Computed properties of LaLuNb2S8 (I-4)

This crystal was modelled from LaNbO4 (I41/a) by replacing O by S, then replacing 50% of the La by Lu in an ordered pattern.

Structure relaxed by r2SCAN in our DFT code. Also run on that structure: the hybrid HSE06 (our DFT code). Relaxed separately: PBEsol (our DFT code).

Computing times, on virtual CPUs of a shared AMD EPYC server
Method | k-points | One run
r2SCAN (our DFT code) | 6×6×6 | 2 min on 1 CPU
PBEsol (our DFT code) | 6×6×6 | 76 s on 1 CPU
r2SCAN+D3(BJ)-ATM (our DFT code) | 6×6×6 | 82 s on 1 CPU
TM (VASP) | 6×6×6 | not given
B3LYP (VASP) | 3×3×3 | not given
HSE06 (our DFT code) | 3×3×3 | 47 s on 2 CPUs
PBEsol+DMFT (w2dynamics) | 6×6×6 | not given
One run is the wall time to compute the 12-atom cell from scratch, at fixed geometry with those k-points, plus any analysis of its bands, orbitals and charges, which differs between methods. DMFT's k-points and times are for primitive cells, which can have fewer atoms, and one run covers its bands and all the iterations of its loop.

A machine-learned potential finds that this structure, once disturbed, distorts and gains at least 53 meV per atom. The formation energy's elemental references include the S8 molecule.

Property | Method and value
Band gap (eV) | r2SCAN gives 1.22, HSE06 gives 1.76, PBEsol gives 0.87
Formation energy (eV/atom) | r2SCAN gives −1.501, PBEsol gives −1.268
Volume per atom (Å³) | r2SCAN gives 23.58, PBEsol gives 22.60
Harmonic-mean electron mass (m_e) | r2SCAN gives 1.345, PBEsol gives 1.159
Harmonic-mean hole mass (m_e) | r2SCAN gives 0.96, PBEsol gives 0.82

In r2SCAN the valence edge is mainly S p; the conduction edge is mainly Nb d. Dynamical mean-field theory (PBEsol+DMFT in w2dynamics; U = 3 eV and J = 0.48 eV on Nb d; a static U of 3 eV on S p; no 4f states) describes the paramagnet at 600 K. Such results depend on U and J, and a gap is typically 0.6 eV off. The paramagnet is an insulator, whose states are 5% Nb d just below the gap and 65% just above. It has a gap of about 1.1 eV and no large unscreened d moment.

At 0 K, r2SCAN finds no imaginary vibration at the zone centre, though PBEsol finds it unstable against strain.

The crystal is tetragonal (I-4). Its primitive cell in POSCAR format:
LaLuNb2S8
1.0
-3.1619 3.1619 7.0748
3.1619 -3.1619 7.0748
3.1619 3.1619 -7.0748
S Nb Lu La
8 2 1 1
Direct
0.0574 0.9945 0.3942
0.675 0.2603 0.1123
0.7397 0.852 0.4147
0.0055 0.3997 0.0629
0.6003 0.6632 0.6058
0.148 0.5627 0.8877
0.4373 0.325 0.5853
0.3368 0.9426 0.9371
0.25 0.75 0.5
0.5 0.5 0
0.75 0.25 0.5
0 0 0